Relaxed structures: TiCuAl

In TiCuAl, one Cu atom in 12 (site 2 of 3) was replaced by Li or Ag. All runs used one cell of 36 atoms, in which the atoms and the lattice relaxed.

TiCuAl (Amm2), spin-polarized, relaxed in r2SCAN:
{"group": "Amm2", "cell": {"a": 8.068, "b": 5.055, "c": 8.534}, "sites": [["Al", "4c", 0.2374, 0, 0.3302], ["Al", "4e", 0.5, 0.2437, 0.9291], ["Cu", "2a", 0, 0, 0.5063], ["Cu", "2b", 0.5, 0, 0.1736], ["Cu", "4d", 0, 0.2402, 0.7482], ["Ti", "4c", 0.1799, 0, 0.9993], ["Ti", "4c", 0.3076, 0, 0.6725]]}

TiCuAl (Amm2), spin-polarized, relaxed in PBEsol:
{"group": "Amm2", "cell": {"a": 8.007, "b": 5.04, "c": 8.473}, "sites": [["Al", "4c", 0.2378, 0, 0.3294], ["Al", "4e", 0.5, 0.2431, 0.9309], ["Cu", "2a", 0, 0, 0.5058], ["Cu", "2b", 0.5, 0, 0.1744], ["Cu", "4d", 0, 0.2395, 0.7477], ["Ti", "4c", 0.1791, 0, 0.9986], ["Ti", "4c", 0.3063, 0, 0.6725]]}

Li substituting for Cu (site 2 of 3) in TiCuAl (Amm2), 1 in 12, spin-polarized, relaxed in r2SCAN:
{"group": "Amm2", "cell": {"a": 8.087, "b": 15.194, "c": 8.549}, "sites": [["Al", "4c", 0.236, 0, 0.3322], ["Al", "4e", 0.5, 0.0817, 0.9279], ["Al", "4e", 0.5, 0.0855, 0.431], ["Al", "4e", 0.5, 0.2478, 0.4292], ["Al", "8f", 0.2371, 0.1669, 0.83], ["Cu", "2a", 0, 0, 0.5067], ["Cu", "4d", 0, 0.0802, 0.7483], ["Cu", "4d", 0, 0.0868, 0.248], ["Cu", "4d", 0, 0.1668, 0.0058], ["Cu", "4d", 0, 0.2468, 0.2476], ["Cu", "4e", 0.5, 0.1664, 0.674], ["Li", "2b", 0.5, 0, 0.1727], ["Ti", "4c", 0.1781, 0, 0.9988], ["Ti", "4c", 0.3063, 0, 0.6734], ["Ti", "8f", 0.1799, 0.1669, 0.499], ["Ti", "8f", 0.3054, 0.1678, 0.1719]]}

Li substituting for Cu (site 2 of 3) in TiCuAl (Amm2), 1 in 12, spin-polarized, relaxed in PBEsol:
{"group": "Amm2", "cell": {"a": 8.023, "b": 15.161, "c": 8.477}, "sites": [["Al", "4c", 0.2368, 0, 0.3305], ["Al", "4e", 0.5, 0.0814, 0.931], ["Al", "4e", 0.5, 0.0857, 0.4327], ["Al", "4e", 0.5, 0.2477, 0.4311], ["Al", "8f", 0.2378, 0.1667, 0.829], ["Cu", "2a", 0, 0, 0.5058], ["Cu", "4d", 0, 0.0799, 0.7477], ["Cu", "4d", 0, 0.0871, 0.2476], ["Cu", "4d", 0, 0.1668, 0.0052], ["Cu", "4d", 0, 0.2467, 0.2472], ["Cu", "4e", 0.5, 0.1662, 0.6751], ["Li", "2b", 0.5, 0, 0.1737], ["Ti", "4c", 0.1766, 0, 0.9979], ["Ti", "4c", 0.3048, 0, 0.6736], ["Ti", "8f", 0.179, 0.1668, 0.4979], ["Ti", "8f", 0.303, 0.1678, 0.1723]]}

Ag substituting for Cu (site 2 of 3) in TiCuAl (Amm2), 1 in 12, spin-polarized, relaxed in r2SCAN:
{"group": "Amm2", "cell": {"a": 8.097, "b": 15.208, "c": 8.591}, "sites": [["Ag", "2b", 0.5, 0, 0.171], ["Al", "4c", 0.2332, 0, 0.3361], ["Al", "4e", 0.5, 0.0819, 0.9185], ["Al", "4e", 0.5, 0.0858, 0.4362], ["Al", "4e", 0.5, 0.248, 0.4284], ["Al", "8f", 0.2362, 0.1671, 0.83], ["Cu", "2a", 0, 0, 0.509], ["Cu", "4d", 0, 0.0802, 0.7489], ["Cu", "4d", 0, 0.0868, 0.2482], ["Cu", "4d", 0, 0.1666, 0.0064], ["Cu", "4d", 0, 0.2466, 0.2479], ["Cu", "4e", 0.5, 0.1692, 0.6736], ["Ti", "4c", 0.1767, 0, 0.9981], ["Ti", "4c", 0.3055, 0, 0.6724], ["Ti", "8f", 0.1795, 0.1673, 0.4997], ["Ti", "8f", 0.3055, 0.1679, 0.172]]}

Ag substituting for Cu (site 2 of 3) in TiCuAl (Amm2), 1 in 12, spin-polarized, relaxed in PBEsol:
{"group": "Amm2", "cell": {"a": 8.033, "b": 15.158, "c": 8.529}, "sites": [["Ag", "2b", 0.5, 0, 0.1719], ["Al", "4c", 0.2339, 0, 0.3359], ["Al", "4e", 0.5, 0.0815, 0.9192], ["Al", "4e", 0.5, 0.0859, 0.4391], ["Al", "4e", 0.5, 0.2477, 0.4296], ["Al", "8f", 0.2366, 0.167, 0.829], ["Cu", "2a", 0, 0, 0.5087], ["Cu", "4d", 0, 0.0799, 0.7486], ["Cu", "4d", 0, 0.0869, 0.2479], ["Cu", "4d", 0, 0.1665, 0.006], ["Cu", "4d", 0, 0.2463, 0.2474], ["Cu", "4e", 0.5, 0.1702, 0.6744], ["Ti", "4c", 0.176, 0, 0.998], ["Ti", "4c", 0.3032, 0, 0.6724], ["Ti", "8f", 0.1786, 0.1673, 0.4988], ["Ti", "8f", 0.3037, 0.1677, 0.1717]]}
